Relaxed structures: Ru7Co

The amount of Fe in Ru7Co was varied, by putting it in place of one Ru atom (site 4 of 4) in cells of 32 and 8 atoms. In each cell the atoms and the lattice relaxed.

Fe substituting for Ru (site 4 of 4) in Ru7Co (P-6m2), 3.57% Fe, spin-polarized, relaxed in PBEsol:
{"group": "P3m1", "cell": {"a": 5.344, "c": 16.718}, "sites": [["Co", "1c", "2/3", "1/3", 0.4995], ["Co", "3d", 0.1625, 0.3249, 0.4986], ["Fe", "1a", 0, 0, 0.3788], ["Ru", "1a", 0, 0, 0.1281], ["Ru", "1a", 0, 0, 0.6194], ["Ru", "1a", 0, 0, 0.8727], ["Ru", "1c", "2/3", "1/3", 0.0008], ["Ru", "1c", "2/3", "1/3", 0.2551], ["Ru", "1c", "2/3", "1/3", 0.7447], ["Ru", "3d", 0.0004, 0.5002, 0.6189], ["Ru", "3d", 0.0005, 0.5003, 0.128], ["Ru", "3d", 0.1653, 0.3305, 0.2558], ["Ru", "3d", 0.1666, 0.3332, 0.0004], ["Ru", "3d", 0.1667, 0.3334, 0.7453], ["Ru", "3d", 0.5001, 0.0003, 0.8727], ["Ru", "3d", 0.5005, 0.0009, 0.3807]]}

Fe substituting for Ru (site 4 of 4) in Ru7Co (P-6m2), 3.57% Fe, spin-polarized, relaxed in r2SCAN (doubtful):
{"group": "P3m1", "cell": {"a": 5.376, "c": 16.853}, "sites": [["Co", "1c", "2/3", "1/3", 0.4993], ["Co", "3d", 0.1629, 0.3258, 0.4995], ["Fe", "1a", 0, 0, 0.3809], ["Ru", "1a", 0, 0, 0.1276], ["Ru", "1a", 0, 0, 0.6217], ["Ru", "1a", 0, 0, 0.8733], ["Ru", "1c", "2/3", "1/3", 0.0011], ["Ru", "1c", "2/3", "1/3", 0.2545], ["Ru", "1c", "2/3", "1/3", 0.7452], ["Ru", "3d", 0.1655, 0.331, 0.2534], ["Ru", "3d", 0.1664, 0.3328, 0.0001], ["Ru", "3d", 0.1664, 0.3329, 0.7463], ["Ru", "3d", 0.5, 0.0001, 0.621], ["Ru", "3d", 0.5001, 0.0003, 0.1269], ["Ru", "3d", 0.5004, 0.0007, 0.8729], ["Ru", "3d", 0.501, 0.0019, 0.3788]]}

Fe substituting for Ru (site 4 of 4) in Ru7Co (P-6m2), 14.3% Fe, spin-polarized, relaxed in PBEsol:
8
Lattice="2.665 0 0 -1.3325 2.308 0 0 0 16.547" pbc="T T T"
Ru 1.333 0.769 0.032
Ru 0 1.539 2.165
Ru 1.333 0.769 4.292
Fe 0 1.539 6.302
Co 1.333 0.769 8.182
Ru 0 1.539 10.197
Ru 1.333 0.769 12.306
Ru 0 1.539 14.439

Fe substituting for Ru (site 4 of 4) in Ru7Co (P-6m2), 14.3% Fe, spin-polarized, relaxed in r2SCAN (doubtful):
8
Lattice="2.6977 0 0 -1.3489 2.3363 0 0 0 16.6469" pbc="T T T"
Ru 1.349 0.779 0.029
Ru 0 1.558 2.161
Ru 1.349 0.779 4.254
Fe 0 1.558 6.379
Co 1.349 0.779 8.209
Ru 0 1.558 10.311
Ru 1.349 0.779 12.398
Ru 0 1.558 14.525
